Relaxed structures: Nb2MoAlC2

One point defect at a time was put into Nb2MoAlC2: C vacancy (site 4 of 4); Nb vacancy (site 4 of 4); Mo vacancy (3-fold site). The perfect cell has 48 atoms. Its lattice was held, and the atoms relaxed.

Nb2MoAlC2 (P3m1), relaxed in r2SCAN:
{"group": "P3m1", "cell": {"a": 3.089, "c": 19.016}, "sites": [["Al", "1a", 0, 0, 0.2524], ["Al", "1a", 0, 0, 0.7441], ["C", "1b", "1/3", "2/3", 0.5715], ["C", "1b", "1/3", "2/3", 0.9285], ["C", "1c", "2/3", "1/3", 0.0681], ["C", "1c", "2/3", "1/3", 0.4354], ["Mo", "1a", 0, 0, 0.502], ["Mo", "1c", "2/3", "1/3", 0.631], ["Nb", "1a", 0, 0, 0.9984], ["Nb", "1b", "1/3", "2/3", 0.1339], ["Nb", "1b", "1/3", "2/3", 0.3721], ["Nb", "1c", "2/3", "1/3", 0.8625]]}

Nb2MoAlC2 (P3m1), relaxed in PBEsol:
{"group": "P3m1", "cell": {"a": 3.073, "c": 18.892}, "sites": [["Al", "1a", 0, 0, 0.2557], ["Al", "1a", 0, 0, 0.7477], ["C", "1b", "1/3", "2/3", 0.0716], ["C", "1b", "1/3", "2/3", 0.4287], ["C", "1c", "2/3", "1/3", 0.5644], ["C", "1c", "2/3", "1/3", 0.9318], ["Mo", "1a", 0, 0, 0.498], ["Mo", "1c", "2/3", "1/3", 0.3693], ["Nb", "1a", 0, 0, 0.0016], ["Nb", "1b", "1/3", "2/3", 0.6277], ["Nb", "1b", "1/3", "2/3", 0.8664], ["Nb", "1c", "2/3", "1/3", 0.1371]]}

A neutral C vacancy (site 4 of 4) in Nb2MoAlC2 (P3m1), 48-atom cell, relaxed in r2SCAN:
{"group": "P3m1", "cell": {"a": 6.179, "c": 19.016}, "sites": [["Al", "1c", "2/3", "1/3", 0.2571], ["Al", "1c", "2/3", "1/3", 0.745], ["Al", "3d", 0.1657, 0.3314, 0.2567], ["Al", "3d", 0.1664, 0.3328, 0.7467], ["C", "1a", 0, 0, 0.9314], ["C", "1b", "1/3", "2/3", 0.0715], ["C", "1b", "1/3", "2/3", 0.4323], ["C", "3d", 0.0001, 0.5001, 0.5636], ["C", "3d", 0.0002, 0.5001, 0.9315], ["C", "3d", 0.3335, 0.1667, 0.0714], ["C", "3d", 0.3342, 0.1671, 0.4293], ["Mo", "1a", 0, 0, 0.3722], ["Mo", "1c", "2/3", "1/3", 0.4979], ["Mo", "3d", 0.1605, 0.321, 0.4993], ["Mo", "3d", 0.5023, 0.0046, 0.3689], ["Nb", "1a", 0, 0, 0.1374], ["Nb", "1b", "1/3", "2/3", 0.6262], ["Nb", "1b", "1/3", "2/3", 0.866], ["Nb", "1c", "2/3", "1/3", 0.0011], ["Nb", "3d", 0.1667, 0.3334, 0.0013], ["Nb", "3d", 0.3307, 0.1653, 0.6273], ["Nb", "3d", 0.3335, 0.1668, 0.8655], ["Nb", "3d", 0.5001, 0.0001, 0.1378]]}

A neutral C vacancy (site 4 of 4) in Nb2MoAlC2 (P3m1), 48-atom cell, relaxed in PBEsol:
{"group": "P3m1", "cell": {"a": 6.145, "c": 18.892}, "sites": [["Al", "1c", "2/3", "1/3", 0.2568], ["Al", "1c", "2/3", "1/3", 0.7448], ["Al", "3d", 0.166, 0.332, 0.2565], ["Al", "3d", 0.1662, 0.3325, 0.7468], ["C", "1a", 0, 0, 0.9313], ["C", "1b", "1/3", "2/3", 0.0716], ["C", "1b", "1/3", "2/3", 0.432], ["C", "3d", 0.0002, 0.5001, 0.9314], ["C", "3d", 0.3335, 0.1667, 0.0715], ["C", "3d", 0.3348, 0.1674, 0.4299], ["C", "3d", 0.5001, 0.0001, 0.5638], ["Mo", "1a", 0, 0, 0.3718], ["Mo", "1c", "2/3", "1/3", 0.4991], ["Mo", "3d", 0.164, 0.328, 0.4978], ["Mo", "3d", 0.5023, 0.0046, 0.3695], ["Nb", "1a", 0, 0, 0.137], ["Nb", "1b", "1/3", "2/3", 0.6262], ["Nb", "1b", "1/3", "2/3", 0.8664], ["Nb", "1c", "2/3", "1/3", 0.0012], ["Nb", "3d", 0.1667, 0.3334, 0.0013], ["Nb", "3d", 0.3302, 0.1651, 0.6273], ["Nb", "3d", 0.3335, 0.1668, 0.866], ["Nb", "3d", 0.5, 0, 0.1373]]}

A neutral Nb vacancy (site 4 of 4) in Nb2MoAlC2 (P3m1), 48-atom cell, relaxed in r2SCAN (doubtful: the cells may differ in a second way, such as a distortion that only some of them made, so their differences needn't come from the stated change):
{"group": "P3m1", "cell": {"a": 6.179, "c": 19.016}, "sites": [["Al", "1a", 0, 0, 0.2552], ["Al", "1a", 0, 0, 0.7495], ["Al", "3d", 0.003, 0.5015, 0.7487], ["Al", "3d", 0.5044, 0.0089, 0.2545], ["C", "1b", "1/3", "2/3", 0.5682], ["C", "1b", "1/3", "2/3", 0.9322], ["C", "1c", "2/3", "1/3", 0.0716], ["C", "1c", "2/3", "1/3", 0.4296], ["C", "3d", 0.1651, 0.3301, 0.4274], ["C", "3d", 0.1696, 0.3393, 0.0733], ["C", "3d", 0.3352, 0.1676, 0.5633], ["C", "3d", 0.3385, 0.1692, 0.9304], ["Mo", "1a", 0, 0, 0.5049], ["Mo", "1b", "1/3", "2/3", 0.3662], ["Mo", "3d", 0.0226, 0.5113, 0.4952], ["Mo", "3d", 0.3329, 0.1665, 0.3693], ["Nb", "1b", "1/3", "2/3", 0.1398], ["Nb", "1c", "2/3", "1/3", 0.6264], ["Nb", "1c", "2/3", "1/3", 0.8646], ["Nb", "3d", 0.1646, 0.3292, 0.8696], ["Nb", "3d", 0.1662, 0.3324, 0.6292], ["Nb", "3d", 0.3287, 0.1644, 0.134], ["Nb", "3d", 0.5, 0.0001, 0.0017]]}

A neutral Nb vacancy (site 4 of 4) in Nb2MoAlC2 (P3m1), 48-atom cell, relaxed in PBEsol (doubtful: the cells may differ in a second way, such as a distortion that only some of them made, so their differences needn't come from the stated change):
{"group": "P3m1", "cell": {"a": 6.145, "c": 18.892}, "sites": [["Al", "1a", 0, 0, 0.2548], ["Al", "1a", 0, 0, 0.7493], ["Al", "3d", 0.0028, 0.5014, 0.7489], ["Al", "3d", 0.5032, 0.0063, 0.2542], ["C", "1b", "1/3", "2/3", 0.5667], ["C", "1b", "1/3", "2/3", 0.932], ["C", "1c", "2/3", "1/3", 0.0716], ["C", "1c", "2/3", "1/3", 0.43], ["C", "3d", 0.1659, 0.3318, 0.4279], ["C", "3d", 0.1684, 0.3368, 0.0725], ["C", "3d", 0.335, 0.1675, 0.5638], ["C", "3d", 0.3363, 0.1681, 0.9309], ["Mo", "1a", 0, 0, 0.5015], ["Mo", "1b", "1/3", "2/3", 0.3672], ["Mo", "3d", 0.0137, 0.5068, 0.4968], ["Mo", "3d", 0.3336, 0.1668, 0.3694], ["Nb", "1b", "1/3", "2/3", 0.1387], ["Nb", "1c", "2/3", "1/3", 0.6272], ["Nb", "1c", "2/3", "1/3", 0.8652], ["Nb", "3d", 0.1648, 0.3295, 0.8697], ["Nb", "3d", 0.1664, 0.3328, 0.6284], ["Nb", "3d", 0.3292, 0.1646, 0.1338], ["Nb", "3d", 0.5, 0.0001, 0.0017]]}

A neutral Mo vacancy (3-fold site) in Nb2MoAlC2 (P3m1), 48-atom cell, relaxed in r2SCAN:
{"group": "P3m1", "cell": {"a": 6.179, "c": 19.016}, "sites": [["Al", "1c", "2/3", "1/3", 0.2589], ["Al", "1c", "2/3", "1/3", 0.7471], ["Al", "3d", 0.1616, 0.3232, 0.2579], ["Al", "3d", 0.1678, 0.3356, 0.7471], ["C", "1a", 0, 0, 0.563], ["C", "1a", 0, 0, 0.9324], ["C", "1b", "1/3", "2/3", 0.0728], ["C", "1b", "1/3", "2/3", 0.4268], ["C", "3d", 0.0001, 0.5001, 0.5623], ["C", "3d", 0.328, 0.164, 0.4263], ["C", "3d", 0.3336, 0.1668, 0.0724], ["C", "3d", 0.5001, 0.0002, 0.9324], ["Mo", "1c", "2/3", "1/3", 0.4957], ["Mo", "3d", 0.1612, 0.3224, 0.4938], ["Mo", "3d", 0.504, 0.0079, 0.3731], ["Nb", "1a", 0, 0, 0.1395], ["Nb", "1b", "1/3", "2/3", 0.625], ["Nb", "1b", "1/3", "2/3", 0.8667], ["Nb", "1c", "2/3", "1/3", 0.002], ["Nb", "3d", 0.1666, 0.3331, 0.0027], ["Nb", "3d", 0.3332, 0.1666, 0.8662], ["Nb", "3d", 0.3345, 0.1673, 0.6278], ["Nb", "3d", 0.5001, 0.0003, 0.138]]}

A neutral Mo vacancy (3-fold site) in Nb2MoAlC2 (P3m1), 48-atom cell, relaxed in PBEsol:
{"group": "P3m1", "cell": {"a": 6.145, "c": 18.892}, "sites": [["Al", "1c", "2/3", "1/3", 0.2585], ["Al", "1c", "2/3", "1/3", 0.7473], ["Al", "3d", 0.1614, 0.3227, 0.2581], ["Al", "3d", 0.1675, 0.3351, 0.7472], ["C", "1a", 0, 0, 0.5629], ["C", "1a", 0, 0, 0.9323], ["C", "1b", "1/3", "2/3", 0.0729], ["C", "1b", "1/3", "2/3", 0.4271], ["C", "3d", 0.3257, 0.1628, 0.4261], ["C", "3d", 0.3336, 0.1668, 0.0727], ["C", "3d", 0.5001, 0.0001, 0.5621], ["C", "3d", 0.5001, 0.0002, 0.9323], ["Mo", "1c", "2/3", "1/3", 0.4953], ["Mo", "3d", 0.1621, 0.3241, 0.4942], ["Mo", "3d", 0.5037, 0.0075, 0.373], ["Nb", "1a", 0, 0, 0.1389], ["Nb", "1b", "1/3", "2/3", 0.6251], ["Nb", "1b", "1/3", "2/3", 0.8671], ["Nb", "1c", "2/3", "1/3", 0.0022], ["Nb", "3d", 0.1666, 0.3332, 0.0027], ["Nb", "3d", 0.3332, 0.1666, 0.8668], ["Nb", "3d", 0.3345, 0.1672, 0.6274], ["Nb", "3d", 0.5001, 0.0002, 0.1377]]}
